Relaxed structures from a DFT study of Co on C's site in C (Fd-3m)

They can include metastable forms, forms that only their symmetry keeps from distorting, and reference structures, such as a clean host or a free molecule. Many lattices were held, and may come from another functional.

A supercell with the defect (63 C and 1 Co atoms, charge +1), relaxed in r2SCAN:
64
Lattice="0 0 7.1222 0 -7.1222 0 7.1222 0 0" pbc="T T T"
Co 0.445 -6.677 0.445
C 4.006 -6.677 0.445
C 2.246 -4.876 0.443
C 5.767 -4.876 0.447
C 0.445 -3.116 0.445
C 4.006 -3.116 0.445
C 2.246 -1.355 0.447
C 5.767 -1.355 0.443
C 3.122 -5.788 1.334
C 1.334 -4 1.334
C 4.881 -3.991 1.339
C 3.131 -2.241 1.339
C 6.678 -2.232 1.334
C 4.89 -0.444 1.334
C 6.565 -5.675 1.447
C 1.447 -0.557 1.447
C 2.246 -6.679 2.246
C 5.767 -6.675 2.246
C 0.443 -4.876 2.246
C 4.003 -4.895 2.228
C 2.227 -3.119 2.228
C 5.785 -3.113 2.228
C 0.447 -1.355 2.246
C 4.009 -1.337 2.228
C 1.334 -5.788 3.122
C 4.881 -5.784 3.131
C 3.115 -4.007 3.115
C 6.674 -3.991 3.131
C 1.338 -2.241 3.131
C 4.897 -2.225 3.115
C 3.131 -0.448 3.131
C 6.678 -0.444 3.122
C 0.445 -6.677 4.006
C 4.006 -6.677 4.006
C 2.227 -4.895 4.003
C 5.785 -4.895 4.009
C 0.445 -3.116 4.006
C 4.006 -3.116 4.006
C 2.227 -1.337 4.009
C 5.785 -1.337 4.003
C 3.131 -5.783 4.882
C 6.678 -5.788 4.891
C 1.338 -3.991 4.882
C 4.897 -4.007 4.897
C 3.115 -2.225 4.897
C 6.674 -2.241 4.882
C 1.334 -0.444 4.891
C 4.881 -0.448 4.882
C 2.246 -6.675 5.767
C 5.767 -6.679 5.767
C 0.447 -4.876 5.767
C 4.009 -4.895 5.785
C 2.227 -3.113 5.785
C 5.785 -3.119 5.785
C 0.443 -1.355 5.767
C 4.003 -1.337 5.785
C 1.447 -5.675 6.565
C 6.565 -0.557 6.565
C 4.89 -5.788 6.678
C 3.131 -3.991 6.674
C 6.678 -4 6.678
C 1.334 -2.232 6.678
C 4.881 -2.241 6.674
C 3.122 -0.444 6.678

A supercell with the defect (215 C and 1 Co atoms, charge +1), relaxed in r2SCAN:
216
Lattice="0 0 10.6834 0 -10.6834 0 10.6834 0 0" pbc="T T T"
Co 0.448 -10.242 0.442
C 4.012 -10.238 0.445
C 7.562 -10.238 0.445
C 5.787 -8.456 0.445
C 2.249 -8.434 0.443
C 9.325 -8.434 0.449
C 0.445 -6.672 0.445
C 4.016 -6.668 0.445
C 7.558 -6.668 0.446
C 2.228 -4.897 0.445
C 5.787 -4.897 0.446
C 9.346 -4.897 0.445
C 0.445 -3.121 0.445
C 4.016 -3.126 0.445
C 7.558 -3.126 0.445
C 2.25 -1.359 0.449
C 9.324 -1.359 0.443
C 5.787 -1.337 0.445
C 3.126 -9.349 1.335
C 6.674 -9.346 1.337
C 1.334 -7.557 1.335
C 4.899 -7.565 1.336
C 8.436 -7.546 1.341
C 3.119 -5.784 1.336
C 6.673 -5.783 1.336
C 10.237 -5.783 1.337
C 1.337 -4.01 1.337
C 4.901 -4.01 1.336
C 8.455 -4.009 1.336
C 3.138 -2.248 1.341
C 6.675 -2.228 1.336
C 10.239 -2.236 1.335
C 4.9 -0.447 1.337
C 8.447 -0.444 1.335
C 10.127 -9.237 1.447
C 1.45 -0.559 1.451
C 2.249 -10.241 2.249
C 5.787 -10.238 2.228
C 9.325 -10.235 2.249
C 4.009 -8.456 2.227
C 7.558 -8.453 2.23
C 0.442 -8.434 2.249
C 2.227 -6.674 2.227
C 5.786 -6.675 2.227
C 9.343 -6.668 2.23
C 0.445 -4.897 2.228
C 4.009 -4.898 2.227
C 7.565 -4.896 2.227
C 2.231 -3.125 2.23
C 5.788 -3.118 2.227
C 9.347 -3.119 2.227
C 0.448 -1.359 2.25
C 4.016 -1.34 2.23
C 7.564 -1.337 2.227
C 1.334 -9.348 3.127
C 4.899 -9.347 3.119
C 8.436 -9.342 3.138
C 3.116 -7.567 3.116
C 6.673 -7.564 3.119
C 10.233 -7.546 3.138
C 1.336 -5.784 3.119
C 4.897 -5.787 3.117
C 8.454 -5.782 3.119
C 3.12 -4.011 3.12
C 6.677 -4.006 3.117
C 10.238 -4.009 3.119
C 1.342 -2.248 3.138
C 4.901 -2.229 3.12
C 8.457 -2.226 3.116
C 3.138 -0.451 3.138
C 6.675 -0.445 3.119
C 10.238 -0.444 3.127
C 0.445 -10.238 4.012
C 4.016 -10.238 4.016
C 7.558 -10.238 4.016
C 2.227 -8.456 4.009
C 5.786 -8.456 4.008
C 9.343 -8.453 4.015
C 0.445 -6.668 4.016
C 4.007 -6.677 4.006
C 7.566 -6.675 4.008
C 2.227 -4.898 4.008
C 5.787 -4.897 4.007
C 9.346 -4.896 4.008
C 0.445 -3.126 4.016
C 4.008 -3.118 4.008
C 7.567 -3.116 4.006
C 2.231 -1.34 4.016
C 5.788 -1.337 4.008
C 9.347 -1.337 4.009
C 3.118 -9.347 4.899
C 6.673 -9.347 4.901
C 10.237 -9.346 4.9
C 1.336 -7.564 4.899
C 4.897 -7.566 4.897
C 8.454 -7.564 4.901
C 3.117 -5.787 4.897
C 6.676 -5.786 4.897
C 10.237 -5.783 4.901
C 1.337 -4.011 4.901
C 4.897 -4.007 4.898
C 8.456 -4.006 4.897
C 3.12 -2.229 4.901
C 6.677 -2.227 4.897
C 10.238 -2.228 4.899
C 1.337 -0.447 4.9
C 4.901 -0.447 4.901
C 8.455 -0.445 4.899
C 2.228 -10.238 5.787
C 5.787 -10.238 5.787
C 9.346 -10.238 5.787
C 0.445 -8.456 5.787
C 4.009 -8.456 5.786
C 7.565 -8.456 5.788
C 2.227 -6.675 5.785
C 5.787 -6.676 5.787
C 9.346 -6.675 5.788
C 0.444 -4.897 5.787
C 4.007 -4.897 5.787
C 7.567 -4.897 5.787
C 2.227 -3.118 5.788
C 5.787 -3.117 5.787
C 9.346 -3.118 5.786
C 0.445 -1.337 5.787
C 4.009 -1.337 5.788
C 7.565 -1.337 5.785
C 1.337 -9.346 6.674
C 4.901 -9.347 6.673
C 8.455 -9.347 6.675
C 3.12 -7.564 6.672
C 6.677 -7.566 6.677
C 10.238 -7.565 6.675
C 1.337 -5.782 6.673
C 4.897 -5.786 6.676
C 8.456 -5.787 6.677
C 3.117 -4.006 6.677
C 6.676 -4.007 6.676
C 10.237 -4.01 6.673
C 1.336 -2.228 6.675
C 4.896 -2.227 6.677
C 8.454 -2.229 6.672
C 3.119 -0.445 6.675
C 6.673 -0.447 6.673
C 10.236 -0.447 6.674
C 0.445 -10.238 7.562
C 4.016 -10.238 7.558
C 7.558 -10.238 7.558
C 2.231 -8.453 7.558
C 5.788 -8.456 7.565
C 9.347 -8.456 7.564
C 0.445 -6.668 7.558
C 4.008 -6.675 7.565
C 7.567 -6.677 7.567
C 2.227 -4.895 7.565
C 5.787 -4.897 7.566
C 9.346 -4.898 7.565
C 0.445 -3.126 7.558
C 4.007 -3.116 7.567
C 7.565 -3.118 7.565
C 2.227 -1.337 7.564
C 5.786 -1.337 7.565
C 9.343 -1.34 7.558
C 3.138 -9.342 8.436
C 10.239 -9.349 8.447
C 1.342 -7.545 8.436
C 10.233 -2.248 8.436
C 8.435 -0.451 8.436
C 1.334 -0.444 8.447
C 6.675 -9.347 8.455
C 4.901 -7.564 8.454
C 8.457 -7.567 8.458
C 3.12 -5.782 8.454
C 6.677 -5.787 8.456
C 10.238 -5.784 8.455
C 1.336 -4.008 8.455
C 4.896 -4.006 8.456
C 8.454 -4.011 8.454
C 3.116 -2.226 8.458
C 6.672 -2.229 8.454
C 4.899 -0.445 8.455
C 2.25 -10.234 9.324
C 5.787 -10.238 9.346
C 9.324 -10.241 9.325
C 4.016 -8.453 9.343
C 7.564 -8.456 9.347
C 0.448 -8.434 9.325
C 2.231 -6.668 9.343
C 5.788 -6.675 9.346
C 9.347 -6.674 9.347
C 0.445 -4.897 9.346
C 4.009 -4.895 9.346
C 7.565 -4.898 9.346
C 2.227 -3.119 9.347
C 5.786 -3.118 9.346
C 9.343 -3.125 9.343
C 0.441 -1.359 9.324
C 4.009 -1.337 9.347
C 7.558 -1.34 9.343
C 1.45 -9.232 10.124
C 10.122 -0.56 10.124
C 4.9 -9.346 10.237
C 8.447 -9.348 10.239
C 6.675 -7.564 10.238
C 10.238 -7.557 10.239
C 3.138 -7.545 10.232
C 1.337 -5.783 10.237
C 4.901 -5.782 10.237
C 8.455 -5.784 10.238
C 3.119 -4.008 10.238
C 6.673 -4.011 10.237
C 10.236 -4.01 10.237
C 1.334 -2.236 10.239
C 4.899 -2.228 10.238
C 8.435 -2.248 10.232
C 3.126 -0.444 10.239
C 6.674 -0.447 10.237

A supercell with the defect (63 C and 1 Co atoms, charge +1), relaxed in HSE06 with r2SCAN's correction to the forces for the k-mesh:
64
Lattice="0 0 7.0868 0 -7.0868 0 7.0868 0 0" pbc="T T T"
Co 0.445 -6.645 0.441
C 3.987 -6.645 0.442
C 2.236 -4.852 0.441
C 5.738 -4.852 0.444
C 0.444 -3.101 0.442
C 3.987 -3.101 0.442
C 2.236 -1.35 0.443
C 5.738 -1.35 0.441
C 3.105 -5.758 1.329
C 1.327 -3.98 1.329
C 4.857 -3.971 1.332
C 3.114 -2.228 1.333
C 6.644 -2.219 1.329
C 4.865 -0.441 1.329
C 6.533 -5.647 1.44
C 1.44 -0.554 1.441
C 2.236 -6.646 2.234
C 5.738 -6.643 2.234
C 0.442 -4.852 2.234
C 3.984 -4.871 2.216
C 2.217 -3.104 2.216
C 5.757 -3.098 2.216
C 0.445 -1.35 2.234
C 3.99 -1.332 2.216
C 1.327 -5.758 3.107
C 4.857 -5.754 3.116
C 3.099 -3.986 3.101
C 6.64 -3.971 3.116
C 1.331 -2.228 3.116
C 4.872 -2.213 3.101
C 3.114 -0.445 3.116
C 6.644 -0.441 3.107
C 0.444 -6.645 3.985
C 3.987 -6.645 3.986
C 2.217 -4.871 3.983
C 5.757 -4.871 3.988
C 0.444 -3.101 3.986
C 3.987 -3.101 3.985
C 2.217 -1.332 3.988
C 5.757 -1.332 3.983
C 3.114 -5.754 4.858
C 6.644 -5.758 4.867
C 1.331 -3.971 4.859
C 4.872 -3.986 4.873
C 3.099 -2.213 4.873
C 6.64 -2.228 4.858
C 1.327 -0.441 4.867
C 4.857 -0.445 4.859
C 2.236 -6.643 5.736
C 5.738 -6.646 5.737
C 0.445 -4.852 5.737
C 0.442 -1.35 5.736
C 3.99 -4.871 5.755
C 2.217 -3.098 5.755
C 5.757 -3.104 5.755
C 3.984 -1.332 5.755
C 1.44 -5.646 6.533
C 6.531 -0.554 6.533
C 4.865 -5.758 6.646
C 3.114 -3.971 6.642
C 6.644 -3.98 6.646
C 1.327 -2.22 6.645
C 4.857 -2.228 6.642
C 3.105 -0.441 6.645

A supercell with the defect (63 C and 1 Co atoms, charge +1), relaxed in PBEsol with r2SCAN's correction to the forces for the k-mesh:
64
Lattice="0 0 7.1099 0 -7.1099 0 7.1099 0 0" pbc="T T T"
Co 0.444 -6.665 0.445
C 4 -6.666 0.443
C 2.243 -4.869 0.443
C 5.758 -4.869 0.444
C 0.445 -3.111 0.443
C 4 -3.111 0.444
C 2.243 -1.354 0.444
C 5.758 -1.354 0.443
C 3.116 -5.777 1.333
C 1.332 -3.993 1.333
C 4.872 -3.984 1.338
C 3.124 -2.236 1.337
C 6.666 -2.227 1.333
C 4.881 -0.443 1.333
C 6.551 -5.662 1.448
C 1.445 -0.556 1.446
C 2.243 -6.667 2.241
C 5.758 -6.666 2.241
C 0.445 -4.869 2.241
C 3.997 -4.887 2.223
C 2.225 -3.114 2.223
C 5.776 -3.109 2.223
C 0.446 -1.354 2.241
C 4.003 -1.336 2.223
C 1.332 -5.777 3.117
C 4.872 -5.772 3.126
C 3.109 -3.999 3.111
C 6.661 -3.984 3.126
C 1.336 -2.236 3.126
C 4.888 -2.221 3.111
C 3.125 -0.447 3.126
C 6.666 -0.443 3.117
C 0.445 -6.666 3.998
C 4 -6.666 3.999
C 2.225 -4.887 3.996
C 5.776 -4.887 4.001
C 0.445 -3.111 3.999
C 4 -3.111 3.998
C 2.225 -1.336 4.001
C 5.776 -1.336 3.996
C 3.124 -5.772 4.874
C 6.666 -5.777 4.883
C 1.336 -3.984 4.874
C 4.888 -3.999 4.889
C 3.109 -2.221 4.889
C 6.661 -2.236 4.874
C 1.332 -0.443 4.883
C 4.872 -0.447 4.874
C 2.243 -6.666 5.756
C 5.758 -6.667 5.756
C 0.446 -4.869 5.756
C 4.003 -4.887 5.774
C 2.225 -3.109 5.774
C 5.776 -3.114 5.774
C 0.445 -1.354 5.756
C 3.997 -1.336 5.774
C 1.445 -5.664 6.554
C 6.553 -0.556 6.554
C 4.881 -5.777 6.667
C 3.125 -3.984 6.663
C 6.666 -3.993 6.667
C 1.332 -2.227 6.667
C 4.872 -2.236 6.663
C 3.116 -0.443 6.667
